Relaxed structures: TaW3SSe7

The amount of Te in TaW3SSe7 was varied, by putting it in place of one Se atom (site 4 of 7) in cells of 24 and 12 atoms. In each cell the atoms and the lattice relaxed.

TaW3SSe7 (Cm), relaxed in rVV10:
{"group": "Cm", "cell": {"a": 26.693, "b": 3.369, "c": 5.847, "beta": 102.64}, "sites": [["S", "2a", 0.1849, 0, 0.8509], ["Se", "2a", 0.0608, 0, 0.7275], ["Se", "2a", 0.0624, 0.5, 0.2278], ["Se", "2a", 0.1914, 0.5, 0.3571], ["Se", "2a", 0.3082, 0, 0.6452], ["Se", "2a", 0.3097, 0.5, 0.1406], ["Se", "2a", 0.4394, 0.5, 0.2706], ["Se", "2a", 0.4409, 0, 0.7773], ["Ta", "2a", 0.3745, 0.5, 0.5466], ["W", "2a", 0.1267, 0.5, 0.9553], ["W", "2a", 0.1267, 0, 0.4636], ["W", "2a", 0.3745, 0, 0.0376]]}

TaW3SSe7 (Cm), relaxed in HSE06+D3(BJ):
{"group": "Cm", "cell": {"a": 25.4, "b": 3.259, "c": 5.652, "beta": 102.82}, "sites": [["S", "2a", 0.1872, 0, 0.8526], ["Se", "2a", 0.0587, 0, 0.7254], ["Se", "2a", 0.0599, 0.5, 0.2252], ["Se", "2a", 0.1932, 0.5, 0.3589], ["Se", "2a", 0.3056, 0, 0.6429], ["Se", "2a", 0.3081, 0.5, 0.1392], ["Se", "2a", 0.4413, 0.5, 0.2727], ["Se", "2a", 0.4438, 0, 0.7798], ["Ta", "2a", 0.3746, 0.5, 0.5503], ["W", "2a", 0.1264, 0, 0.4624], ["W", "2a", 0.1266, 0.5, 0.9557], ["W", "2a", 0.3747, 0, 0.0347]]}

Te substituting for Se (site 4 of 7) in TaW3SSe7 (Cm), 7.14% Te, relaxed in r2SCAN+D3(BJ):
24
Lattice="-1.1858 -3.3331 5.651 -1.1851 3.3331 5.6512 -12.1291 1.6652 -5.4825" pbc="T T T"
Se -10.915 1.691 -3.278
Ta -9.713 1.592 -0.999
Se -11.625 -0.002 -0.453
Se -11.524 3.331 -0.425
Se -5.076 1.668 -0.09
Se -8.191 -0.003 0.269
W -3.667 0.022 1.234
W -10.28 -0.002 1.699
W -10.306 3.331 1.804
Se -12.101 1.638 2.373
S -5.517 -0.006 2.781
S -5.517 3.34 2.782
Se -8.884 -1.647 3.043
Se -8.883 1.643 3.044
Se -2.408 0.001 3.431
W -4.242 -1.666 4.003
W -4.241 1.667 3.98
Ta -10.898 1.738 4.652
Se -6.225 1.667 5.577
Se -9.478 -0.002 5.911
Se -3.04 -1.666 6.242
Te -2.822 1.667 6.289
W -4.853 -0.02 6.886
Se -3.593 0 9.083

Te substituting for Se (site 4 of 7) in TaW3SSe7 (Cm), 7.14% Te, relaxed in rVV10:
24
Lattice="-1.2057 -3.3842 5.7399 -1.2047 3.3842 5.7401 -12.2331 1.6903 -5.5481" pbc="T T T"
Se -11.03 1.713 -3.312
Ta -9.799 1.626 -1
Se -11.74 -0.002 -0.439
Se -11.649 3.382 -0.42
Se -5.143 1.694 -0.091
Se -8.26 -0.003 0.295
W -3.707 0.021 1.256
W -10.38 -0.002 1.756
W -10.402 3.381 1.842
Se -12.236 1.667 2.428
S -5.583 -0.006 2.827
S -5.584 3.392 2.828
Se -8.951 -1.678 3.112
Se -8.949 1.673 3.113
Se -2.419 0.001 3.49
W -4.29 1.693 4.043
W -4.29 -1.691 4.067
Ta -11.004 1.753 4.739
Se -6.312 1.692 5.664
Se -9.552 -0.002 6.022
Se -3.064 -1.691 6.344
Te -2.842 1.692 6.391
W -4.912 -0.02 6.998
Se -3.624 0 9.23

Te substituting for Se (site 4 of 7) in TaW3SSe7 (Cm), 7.14% Te, relaxed in HSE06+D3(BJ):
24
Lattice="-1.1645 -3.2731 5.5487 -1.1638 3.2732 5.5489 -11.6275 1.6351 -5.3236" pbc="T T T"
Se -10.544 1.666 -3.179
Ta -9.332 1.56 -0.932
Se -11.252 -0.002 -0.411
Se -11.142 3.271 -0.38
Se -4.934 1.639 -0.08
Se -7.797 -0.003 0.318
W -3.522 0.02 1.222
W -9.888 -0.002 1.705
W -9.918 3.271 1.818
Se -11.708 1.603 2.37
S -5.372 -0.006 2.737
S -5.373 3.281 2.739
Se -8.488 -1.615 3.037
Se -8.486 1.611 3.038
Se -2.256 0.003 3.389
W -4.088 -1.636 3.947
W -4.091 1.637 3.926
Ta -10.496 1.71 4.617
Se -6.07 1.636 5.485
Se -9.07 -0.002 5.86
Se -2.871 -1.636 6.153
Te -2.664 1.636 6.197
W -4.688 -0.018 6.773
Se -3.42 -0.002 8.939

Te substituting for Se (site 4 of 7) in TaW3SSe7 (Cm), 14.3% Te, relaxed in r2SCAN+D3(BJ):
12
Lattice="0 3.3476 0 -1.1936 0 5.6809 12.1704 -1.6738 5.5025" pbc="T T T"
W 3.047 1.674 1.589
Se 1.242 0 2.217
Se 4.453 0 2.885
Ta 2.442 0 4.496
Se 0.589 1.674 5.069
Se 7.084 0 5.422
Se 3.896 1.674 5.773
Te 10.481 0 6.139
W 8.446 1.674 6.758
S 6.596 1.674 8.302
Se 9.708 1.674 8.95
W 7.877 0 9.5

Te substituting for Se (site 4 of 7) in TaW3SSe7 (Cm), 14.3% Te, relaxed in rVV10:
12
Lattice="0 3.4008 0 -1.2113 0 5.771 12.2836 -1.7004 5.5756" pbc="T T T"
W 3.075 1.7 1.62
Se 1.232 0 2.247
Se 4.517 0 2.929
Ta 2.465 0 4.555
Se 0.579 1.7 5.146
Se 7.128 0 5.495
Se 3.94 1.7 5.861
Te 10.59 0 6.226
W 8.517 1.7 6.855
S 6.641 1.7 8.425
Se 9.809 1.7 9.082
W 7.941 0 9.638

Te substituting for Se (site 4 of 7) in TaW3SSe7 (Cm), 14.3% Te, relaxed in HSE06+D3(BJ):
12
Lattice="0 3.2864 0 -1.1744 0 5.5713 11.6629 -1.6432 5.3307" pbc="T T T"
W 2.908 1.643 1.525
Se 1.109 0 2.153
Se 4.315 0 2.818
Ta 2.311 0 4.405
Se 0.45 1.643 4.938
Se 6.718 0 5.262
Se 3.783 1.643 5.655
Te 10.121 0 5.984
W 8.089 1.643 6.575
S 6.24 1.643 8.087
Se 9.36 1.643 8.738
W 7.527 0 9.274
